Relaxed structures: Sn2Ge7Si

In Sn2Ge7Si, a fraction x of the Sn atoms was replaced by Pb. Every composition used one cell of 10 atoms with 2 of these sites, and the atoms and the lattice relaxed.

Sn2Ge7Si (Imm2), relaxed in r2SCAN (our DFT code):
{"group": "Imm2", "cell": {"a": 4.117, "b": 20.608, "c": 5.846}, "sites": [["Ge", "2a", 0, 0, 0.9908], ["Ge", "4d", 0, 0.0992, 0.228], ["Ge", "4d", 0, 0.2004, 0.0033], ["Ge", "4d", 0, 0.2942, 0.2646], ["Si", "2b", 0, 0.5, 0.264], ["Sn", "4d", 0, 0.3987, 0.0017]]}

Sn2Ge7Si (Imm2), relaxed in optPBE-vdW (VASP):
{"group": "Imm2", "cell": {"a": 4.186, "b": 20.951, "c": 5.945}, "sites": [["Ge", "2a", 0, 0, 0.0105], ["Ge", "4d", 0, 0.099, 0.7716], ["Ge", "4d", 0, 0.2003, 0.9964], ["Ge", "4d", 0, 0.2944, 0.7355], ["Si", "2b", 0, 0.5, 0.7367], ["Sn", "4d", 0, 0.3989, 0.998]]}

Sn2Ge7Si (Imm2), relaxed in BLYP (VASP):
{"group": "Imm2", "cell": {"a": 4.276, "b": 21.405, "c": 6.073}, "sites": [["Ge", "2a", 0, 0, 0.9894], ["Ge", "4d", 0, 0.0991, 0.2294], ["Ge", "4d", 0, 0.2005, 0.004], ["Ge", "4d", 0, 0.2949, 0.2636], ["Si", "2b", 0, 0.5, 0.263], ["Sn", "4d", 0, 0.3994, 0.0018]]}

Sn2Ge7Si (Imm2), relaxed in HSE06 (our DFT code):
{"group": "Imm2", "cell": {"a": 4.12, "b": 20.622, "c": 5.849}, "sites": [["Ge", "2a", 0, 0, 0.9905], ["Ge", "4d", 0, 0.0991, 0.2285], ["Ge", "4d", 0, 0.2004, 0.0033], ["Ge", "4d", 0, 0.2944, 0.2643], ["Si", "2b", 0, 0.5, 0.2636], ["Sn", "4d", 0, 0.3988, 0.0018]]}

SnPbGe7Si (Cm), relaxed in PBEsol (our DFT code):
{"group": "Cm", "cell": {"a": 21.529, "b": 4.128, "c": 5.893, "beta": 105.88}, "sites": [["Ge", "2a", 0.099, 0, 0.3148], ["Ge", "2a", 0.2014, 0, 0.205], ["Ge", "2a", 0.2088, 0.5, 0.9769], ["Ge", "2a", 0.2941, 0, 0.5614], ["Ge", "2a", 0.3009, 0.5, 0.8042], ["Ge", "2a", 0.401, 0.5, 0.1313], ["Ge", "2a", 0.4988, 0.5, 0.9883], ["Pb", "2a", 0.1016, 0.5, 0.6057], ["Si", "2a", 0.4973, 0, 0.7629], ["Sn", "2a", 0.3973, 0, 0.3993]]}

SnPbGe7Si (Cm), relaxed in optPBE-vdW (VASP):
{"group": "Cm", "cell": {"a": 21.936, "b": 4.201, "c": 6.011, "beta": 105.9}, "sites": [["Ge", "2a", 0.0988, 0, 0.3139], ["Ge", "2a", 0.2015, 0, 0.2057], ["Ge", "2a", 0.2088, 0.5, 0.9768], ["Ge", "2a", 0.2943, 0, 0.5615], ["Ge", "2a", 0.3009, 0.5, 0.8048], ["Ge", "2a", 0.4011, 0.5, 0.132], ["Ge", "2a", 0.4986, 0.5, 0.9874], ["Pb", "2a", 0.1014, 0.5, 0.6059], ["Si", "2a", 0.497, 0, 0.7625], ["Sn", "2a", 0.3976, 0, 0.3995]]}

SnPbGe7Si (Cm), relaxed in BLYP (VASP):
{"group": "Cm", "cell": {"a": 22.437, "b": 4.296, "c": 6.151, "beta": 105.9}, "sites": [["Ge", "2a", 0.099, 0, 0.8849], ["Ge", "2a", 0.2018, 0, 0.1974], ["Ge", "2a", 0.2084, 0.5, 0.441], ["Ge", "2a", 0.295, 0, 0.0283], ["Ge", "2a", 0.3008, 0.5, 0.7964], ["Ge", "2a", 0.4009, 0.5, 0.6683], ["Ge", "2a", 0.4984, 0.5, 0.0097], ["Pb", "2a", 0.101, 0.5, 0.5972], ["Si", "2a", 0.4967, 0, 0.2307], ["Sn", "2a", 0.3981, 0, 0.3962]]}

SnPbGe7Si (Cm), relaxed in HSE06 (our DFT code):
{"group": "Cm", "cell": {"a": 21.554, "b": 4.139, "c": 5.893, "beta": 105.86}, "sites": [["Ge", "2a", 0.0991, 0, 0.8808], ["Ge", "2a", 0.2013, 0, 0.1979], ["Ge", "2a", 0.208, 0.5, 0.4405], ["Ge", "2a", 0.2944, 0, 0.0278], ["Ge", "2a", 0.3006, 0.5, 0.7969], ["Ge", "2a", 0.4009, 0.5, 0.6702], ["Ge", "2a", 0.4989, 0.5, 0.0091], ["Pb", "2a", 0.1013, 0.5, 0.5987], ["Si", "2a", 0.4976, 0, 0.232], ["Sn", "2a", 0.3978, 0, 0.396]]}

Pb2Ge7Si (Imm2), relaxed in r2SCAN (our DFT code):
{"group": "Imm2", "cell": {"a": 4.154, "b": 20.848, "c": 5.95}, "sites": [["Ge", "2a", 0, 0, 0.0107], ["Ge", "4d", 0, 0.0991, 0.7815], ["Ge", "4d", 0, 0.2005, 0.9959], ["Ge", "4d", 0, 0.2914, 0.7291], ["Pb", "4d", 0, 0.3973, 0.9972], ["Si", "2b", 0, 0.5, 0.7319]]}

Pb2Ge7Si (Imm2), relaxed in PBEsol (our DFT code):
{"group": "Imm2", "cell": {"a": 4.144, "b": 20.827, "c": 5.948}, "sites": [["Ge", "2a", 0, 0, 0.9887], ["Ge", "4d", 0, 0.0989, 0.2182], ["Ge", "4d", 0, 0.2003, 0.0039], ["Ge", "4d", 0, 0.2912, 0.2711], ["Pb", "4d", 0, 0.397, 0.0037], ["Si", "2b", 0, 0.5, 0.2674]]}

Pb2Ge7Si (Imm2), relaxed in HSE06 (our DFT code):
{"group": "Imm2", "cell": {"a": 4.159, "b": 20.845, "c": 5.938}, "sites": [["Ge", "2a", 0, 0, 0.0109], ["Ge", "4d", 0, 0.0991, 0.7797], ["Ge", "4d", 0, 0.2005, 0.9961], ["Ge", "4d", 0, 0.2919, 0.73], ["Pb", "4d", 0, 0.3976, 0.9975], ["Si", "2b", 0, 0.5, 0.7325]]}
